Relaxed structures: Ba5Mg4Au4

In Ba5Mg4Au4, one Mg atom in 8 was replaced by Ca or Pb. All runs used one cell of 26 atoms, in which the atoms and the lattice relaxed.

Ba5Mg4Au4 (P-1), relaxed in PBEsol (VASP):
{"group": "P-1", "cell": {"a": 4.706, "b": 9.319, "c": 9.32, "alpha": 86.29, "beta": 75.46, "gamma": 75.45}, "sites": [["Au", "2i", 0.0504, 0.6761, 0.2224], ["Au", "2i", 0.2731, 0.7779, 0.6768], ["Ba", "1a", 0, 0, 0], ["Ba", "2i", 0.2938, 0.3384, 0.0729], ["Ba", "2i", 0.367, 0.9271, 0.3384], ["Mg", "2i", 0.1023, 0.3285, 0.4674], ["Mg", "2i", 0.4309, 0.4676, 0.6716]]}

Ca substituting for Mg in Ba5Mg4Au4 (P-1), 1 in 8, relaxed in PBEsol (VASP):
26
Lattice="-0.0024 0.0086 -9.4401 -6.4346 6.437 2.3525 6.4368 6.438 2.3557" pbc="T T T"
Ba 1.712 2.641 -7.099
Mg -0.913 5.033 -7.083
Au 2.942 5.743 -7.097
Ba 6.373 6.455 -7.074
Ba -3.741 4.781 -4.758
Au -0.651 3.459 -4.723
Mg 1.296 5.462 -4.69
Ba 3.786 8.102 -4.665
Mg -1.315 7.375 -4.636
Au 0.634 9.471 -4.611
Mg -0.909 5.1 -2.365
Au 2.912 5.753 -2.364
Ba -6.389 6.431 -2.369
Au -2.94 7.088 -2.367
Mg 0.912 7.732 -2.373
Ba -1.746 10.237 -2.351
Ba 1.698 2.615 -2.342
Mg -1.306 7.379 -0.099
Ba 3.801 8.159 -0.061
Au 0.65 9.453 -0.127
Au -0.669 3.454 -0.01
Ba -3.733 4.83 0.04
Mg 1.282 5.48 -0.043
Ba -1.778 10.312 2.326
Au -2.737 7.137 2.352
Ca 0.825 7.81 2.357

Pb substituting for Mg in Ba5Mg4Au4 (P-1), 1 in 8, relaxed in PBEsol (VASP):
26
Lattice="-0.0096 0.0157 -9.4346 -6.3835 6.5152 2.3411 6.2738 6.3997 2.3543" pbc="T T T"
Ba 1.643 2.642 -7.066
Mg -0.967 5.17 -7.088
Au 3.003 5.611 -7.095
Mg 1.254 5.523 -4.765
Mg -1.314 7.402 -4.754
Ba 3.596 8.201 -4.776
Au -0.707 3.544 -4.723
Ba -3.796 4.833 -4.679
Au 0.561 9.547 -4.597
Ba 1.649 2.666 -2.375
Mg -0.91 5.149 -2.365
Au 2.743 5.803 -2.367
Ba 6.164 6.455 -2.356
Au -2.885 7.168 -2.367
Mg 0.789 7.789 -2.372
Ba -1.756 10.294 -2.384
Ba -3.799 4.734 -0.063
Au 0.524 9.554 -0.148
Au -0.691 3.528 -0.014
Mg 1.27 5.476 0.03
Mg -1.326 7.383 0.013
Ba 3.587 8.112 0.033
Ba -6.346 6.508 2.336
Au -2.957 7.129 2.342
Pb 0.828 7.67 2.344
Ba -1.702 10.201 2.365

Pb substituting for Mg in Ba5Mg4Au4 (P-1), 1 in 8, relaxed in r2SCAN (VASP):
26
Lattice="-0.0105 0.0162 -9.5831 -6.4748 6.6212 2.3773 6.3367 6.4771 2.3917" pbc="T T T"
Ba 1.655 2.688 -7.174
Mg -0.97 5.269 -7.201
Au 3.021 5.671 -7.214
Ba 3.602 8.312 -4.856
Au -0.719 3.632 -4.797
Mg 1.229 5.616 -4.838
Mg -1.311 7.48 -4.833
Ba -3.842 4.914 -4.748
Au 0.534 9.663 -4.642
Ba 1.66 2.711 -2.409
Mg -0.902 5.241 -2.402
Au 2.704 5.894 -2.407
Ba 6.216 6.541 -2.393
Au -2.881 7.269 -2.404
Mg 0.738 7.874 -2.41
Ba -1.8 10.442 -2.422
Au 0.49 9.676 -0.173
Ba -3.848 4.816 -0.072
Au -0.707 3.614 -0.017
Mg 1.242 5.565 0.029
Mg -1.326 7.466 0.017
Ba 3.589 8.207 0.031
Ba -6.431 6.618 2.377
Au -2.966 7.228 2.378
Pb 0.818 7.739 2.381
Ba -1.721 10.334 2.411

Pb substituting for Mg in Ba5Mg4Au4 (P-1), 1 in 8, relaxed in rMS-RPBEl (VASP):
26
Lattice="-0.0101 0.012 -9.6556 -6.5302 6.685 2.3986 6.4034 6.552 2.4124" pbc="T T T"
Mg -0.972 5.302 -7.254
Au 3.025 5.75 -7.263
Ba 1.671 2.718 -7.224
Mg 1.28 5.662 -4.887
Mg -1.33 7.562 -4.873
Ba 3.63 8.41 -4.888
Au -0.705 3.666 -4.831
Ba -3.868 4.96 -4.783
Au 0.543 9.749 -4.698
Ba 1.688 2.747 -2.429
Mg -0.896 5.272 -2.418
Au 2.718 5.968 -2.423
Ba 6.249 6.597 -2.406
Au -2.862 7.329 -2.42
Mg 0.765 7.99 -2.423
Ba -1.802 10.527 -2.45
Au 0.499 9.775 -0.151
Ba -3.863 4.882 -0.069
Au -0.7 3.654 -0.016
Mg 1.291 5.611 0.043
Mg -1.34 7.561 0.029
Ba 3.614 8.316 0.039
Ba -6.515 6.673 2.395
Au -2.988 7.285 2.401
Pb 0.832 7.847 2.4
Ba -1.736 10.418 2.446
